Magnetic moments of Sr4LaV5O15 (C2/m)

The starting structure is that of Sr4LaTi5O15 (C2/m), with Ti replaced by V.

Method
VASP relaxed the atoms and the lattice in PBE+U, with PBE PAW potentials (O, V_pv, Sr_sv, La), a 520 eV cutoff, Gaussian smearing of 0.05 eV, U = 3.25 eV on V d and 4×4×4 k-points along the computed cell's own vectors. r2SCAN was run once at that geometry, with no U, from the same starting spins. The spins are collinear and spin–orbit coupling is left out, so no moment has an orbital part. An atom's moment is the part within a sphere round it, so the atoms' moments needn't add up to the cell's. In a test, such moments on V to Ni lay typically 0.2 to 0.4 μB from measured ordered moments. In a test, a search of spin orders like the one below ended with antiparallel spins for three in four known antiferromagnets, and with parallel ones for seven in eight ferromagnets.

Computing times, on virtual CPUs of a shared Intel Xeon server
Method | k-points | Work | Runs | Total CPU time
PBE+U (VASP) | 4×4×4 | 1 cell of 25 atoms, relaxed | 10 | 16 h
r2SCAN (VASP) | 4×4×4 | 1 cell of 25 atoms, fixed geometry | 1 | 2.8 h
A total includes any relaxation, mostly from another method's geometry, and further runs for band edges, spin states, other properties or references, whose cells and meshes can differ.

In a metal, r2SCAN tends to overstate moments. The PBE+U formation energy is against the pure elements, each relaxed by the same method but with no U on V. It includes the fitted corrections of Wang et al. (2021) that the Materials Project uses: −0.687 eV for each O and −1.700 eV for each V. In a test on known compounds, such values lay typically 0.05 eV per atom from measured enthalpies, and over 0.18 in one case of ten. It doesn't show whether the crystal is stable against other compounds.

Structure
The crystal is monoclinic, C2/m (No. 12), with a = 16.506 Å, b = 5.591 Å, c = 6.791 Å, β = 105.2°. These and the sites are of the conventional cell, and the computed one has 25 atoms.

Element | Site | Position | Spin moment in PBE+U (μB) | Spin moment in r2SCAN (μB)
O | 8j | 0.1457, 0.2453, 0.1074 | −0.02 | −0.02
O | 4f | 1/4, 1/4, 1/2 | −0.04 | −0.04
O | 8j | 0.4523, 0.2544, 0.2885 | 0.00 | 0.00
O | 4i | 0.3023, 0, 0.1894 | −0.05 | −0.05
O | 4i | 0.0976, 0, 0.4106 | 0.02 | 0.02
O | 2b | 0, 1/2, 0 | −0.04 | −0.04
V | 4i | 0.2003, 0, 0.3038 | 1.40 | 1.31
V | 4i | 0.3985, 0, 0.0973 | 1.06 | 1.08
V | 2c | 0, 0, 1/2 | −0.91 | −0.81
Sr | 4i | 0.5983, 0, 0.3999 | 0.00 | 0.00
Sr | 4i | 0.1983, 0, 0.7994 | 0.00 | 0.00
La | 2a | 0, 0, 0 | 0.01 | 0.01

Results
Net spin moment of the 25-atom cell: PBE+U gives 4.00 μB, r2SCAN gives 4.01 μB
Formation energy: PBE+U gives −2.993 eV/atom
Volume: PBE+U gives 12.10 Å³ per atom

In PBE+U the state given has antiparallel spins that don't cancel, and no gap or one of under 0.1 eV. Its spins started with sizes of 3 μB on V. The crystal was first relaxed from a start with parallel spins, and two other patterns of signs were then tried at that geometry. The lower lay 27 meV per atom of V below the first state, so it was relaxed in its turn and is the one given. The first had parallel spins, with a net moment of 6.00 μB for this cell. An order that wasn't tried may lie lower. The relaxation kept the symmetry of the atoms and their starting spins. Any distortions of under 0.02 Å were then averaged out.